Computed properties of Cu3Te2 (P-3m1)

Cu3Te2 was derived from Ag3Te2 (P-3m1) by replacing Ag by Cu.

Method
Structure relaxed by r2SCAN in our DFT code. Relaxed separately: the hybrid HSE06 (our DFT code).

Computing times, on virtual CPUs of a shared AMD EPYC server
Method | k-points | One run
r2SCAN (our DFT code) | 10×10×5 | 26 s on 1 CPU
rMS-RPBEl (VASP) | 10×10×5 | not given
r2SCAN+D4 (VASP) | 10×10×5 | not given
HSE06 (our DFT code) | 8×8×4 | 34 s on 4 CPUs
HISS (our DFT code) | 8×8×4 | 32 s on 4 CPUs
One run is the wall time to compute the 5-atom cell from scratch, at fixed geometry with those k-points, plus any analysis of its bands, orbitals and charges, which differs between methods.

The plasma energy is the unscreened one, from the bands' slopes on the Fermi surface, which was sampled on a fine grid of its own, and not on the k-mesh. It is not the plasmon's energy, which is shifted by transitions between bands. Among metals that have been measured, Drude fits to optical data mostly come within 10% of such values for simple and noble metals. They are up to about 40% lower for transition metals and their compounds, and lower still for strongly correlated ones. The mean over directions is a root mean square. The resistivity is only the part that phonons cause in a perfect, ordered crystal, by the Boltzmann equation with harmonic phonons and no thermal expansion. In tests, half of 74 compounds measured 1.1 to 2 times r2SCAN's value, or 1.2 to 2.1 times PBEsol's, in part from their defects. A quarter measured more, carbides often several times as much, and a few about a third less than was computed. The mean over directions is the inverse of the mean conductivity, and is near a polycrystal's value. HSE06 tends to make a metal's bands too wide and its moments too large, so a GGA is often nearer to measurement.

Structure
data_Cu3Te2
_symmetry_space_group_name_H-M 'P-3m1'
_symmetry_Int_Tables_number 164
_cell_length_a 3.986
_cell_length_b 3.986
_cell_length_c 7.096
_cell_angle_alpha 90
_cell_angle_beta 90
_cell_angle_gamma 120
loop_
_atom_site_label
_atom_site_fract_x
_atom_site_fract_y
_atom_site_fract_z
Cu1 0 0 0
Cu2 0.3333 0.6667 0.4143
Te1 0.6667 0.3333 0.2229

Properties
Method | Formation energy (eV/atom) | Volume per atom (Å³) | Resistivity from phonons at 300 K (mean over directions), in μΩ cm | Drude plasma energy (mean over directions), in eV
r2SCAN | 0.011 | 19.53 | 20.1 | 4.54
HSE06 | −0.085 | 19.88 | n/a | n/a

It has no band gap in r2SCAN, and the states at the Fermi level are mainly Te p and Cu d. It has none in HSE06 or HISS either. Local-orbital LDA in the program SIESTA disagrees on the formation energy, giving 0.205 eV/atom. PBEsol+D3(BJ) in the program GPAW disagrees on the volume per atom, giving 17.93 Å³.

Stability
At 0 K, r2SCAN finds no imaginary vibration in a supercell of 160 atoms.